Relaxed structures: Ta6NbC7

Biaxial strain was applied to Ta6NbC7 in the (0001) plane. Positive strain is tensile. Indices refer to the conventional cell of the ordered crystal (R-3m). On the cubic axes of the simpler crystal in which Nb and Ta aren't told apart, (0001) is of the type {111}. The atoms and the rest of the lattice relaxed, so that the only stress is the imposed one.

Ta6NbC7 (R-3m), relaxed in SCAN (VASP):
{"group": "R-3m", "cell": {"a": 3.146, "c": 53.944}, "sites": [["C", "3b", 0, 0, 0.5], ["C", "6c", 0, 0, 0.0716], ["C", "6c", 0, 0, 0.2142], ["C", "6c", 0, 0, 0.3576], ["Nb", "3a", 0, 0, 0], ["Ta", "6c", 0, 0, 0.1429], ["Ta", "6c", 0, 0, 0.2857], ["Ta", "6c", 0, 0, 0.4288]]}

Ta6NbC7 (R-3m), -1% biaxial strain in the (0001) plane, relaxed in PBEsol (VASP):
{"group": "R-3m", "cell": {"a": 3.111, "c": 54.268}, "sites": [["C", "3b", 0, 0, 0.5], ["C", "6c", 0, 0, 0.0714], ["C", "6c", 0, 0, 0.2143], ["C", "6c", 0, 0, 0.3574], ["Nb", "3a", 0, 0, 0], ["Ta", "6c", 0, 0, 0.1428], ["Ta", "6c", 0, 0, 0.2858], ["Ta", "6c", 0, 0, 0.4286]]}

Ta6NbC7 (R-3m), +1% biaxial strain in the (0001) plane, relaxed in PBEsol (VASP):
{"group": "R-3m", "cell": {"a": 3.174, "c": 53.486}, "sites": [["C", "3b", 0, 0, 0.5], ["C", "6c", 0, 0, 0.0715], ["C", "6c", 0, 0, 0.2143], ["C", "6c", 0, 0, 0.3574], ["Nb", "3a", 0, 0, 0], ["Ta", "6c", 0, 0, 0.1428], ["Ta", "6c", 0, 0, 0.2858], ["Ta", "6c", 0, 0, 0.4287]]}

Ta6NbC7 (R-3m), +2% biaxial strain in the (0001) plane, relaxed in PBEsol (VASP):
{"group": "R-3m", "cell": {"a": 3.206, "c": 53.097}, "sites": [["C", "3b", 0, 0, 0.5], ["C", "6c", 0, 0, 0.0715], ["C", "6c", 0, 0, 0.2143], ["C", "6c", 0, 0, 0.3574], ["Nb", "3a", 0, 0, 0], ["Ta", "6c", 0, 0, 0.1428], ["Ta", "6c", 0, 0, 0.2858], ["Ta", "6c", 0, 0, 0.4287]]}

Ta6NbC7 (R-3m), +2% biaxial strain in the (0001) plane, relaxed in SCAN (VASP):
{"group": "R-3m", "cell": {"a": 3.209, "c": 53.187}, "sites": [["C", "3b", 0, 0, 0.5], ["C", "6c", 0, 0, 0.0716], ["C", "6c", 0, 0, 0.2142], ["C", "6c", 0, 0, 0.3577], ["Nb", "3a", 0, 0, 0], ["Ta", "6c", 0, 0, 0.1429], ["Ta", "6c", 0, 0, 0.2857], ["Ta", "6c", 0, 0, 0.4288]]}

Ta6NbC7 (R-3m), +2% biaxial strain in the (0001) plane, other dimensions held, relaxed in PBEsol (VASP):
{"group": "R-3m", "cell": {"a": 3.206, "c": 53.877}, "sites": [["C", "3b", 0, 0, 0.5], ["C", "6c", 0, 0, 0.0715], ["C", "6c", 0, 0, 0.2143], ["C", "6c", 0, 0, 0.3575], ["Nb", "3a", 0, 0, 0], ["Ta", "6c", 0, 0, 0.1428], ["Ta", "6c", 0, 0, 0.2858], ["Ta", "6c", 0, 0, 0.4287]]}
